Crystal record: BaCa6 (R-3)

The starting structure is a calculated one from the Alexandria database (agm005547024).

Structure relaxed by PBEsol in a DFT program. Relaxed separately: the hybrid HSE06, the machine-learned potential PET-OMat-S and r2SCAN.

Computing times, on virtual CPUs of a shared AMD EPYC server
Method | k-points | One run
PBEsol | 10×10×10 | 2 min on 1 CPU
r2SCAN | 10×10×10 | 82 s on 2 CPUs
HSE06 | 8×8×8 | 76 s on 16 CPUs
HSEsol | 8×8×8 | 57 s on 16 CPUs
PET-OMat-S | n/a | under 1 s on 1 CPU
One run is the wall time to compute the 7-atom cell from scratch, at fixed geometry with those k-points, plus any analysis of its bands, orbitals and charges, which differs between methods.

HSE06 tends to make a metal's bands too wide and its moments too large, so a GGA is often nearer to measurement. The density of states is a broadened average over interpolated bands, and can be 20% or more from the value at the Fermi level itself.

The crystal is trigonal (R-3). Its primitive cell in fractional coordinates:
a, b, c = 3.794, 9.577, 9.577 Å; α, β, γ = 118.28°, 82.41°, 82.41°
Ca 0.1558 0.1428 0.435
Ca 0.8442 0.8572 0.565
Ca 0.2986 0.2922 0.8572
Ca 0.7014 0.7078 0.1428
Ca 0.5908 0.565 0.7078
Ca 0.4092 0.435 0.2922
Ba 0 0 0

At 0 K, PET-OMat-S finds almost no stiffness against one strain. In PBEsol it is unstable against its elements.

Property | PBEsol | HSE06 | PET-OMat-S | r2SCAN
Formation energy (eV/atom) | 0.022 | 0.035 | 0.031 | 0.030
Volume per atom (Å³) | 42.30 | 47.02 | 44.59 | 45.61
Density of states at E_F (states/eV per atom) | 1.42 | 1.16 | n/a | 1.41

It has no band gap in PBEsol. It has none in HSE06 or HSEsol either.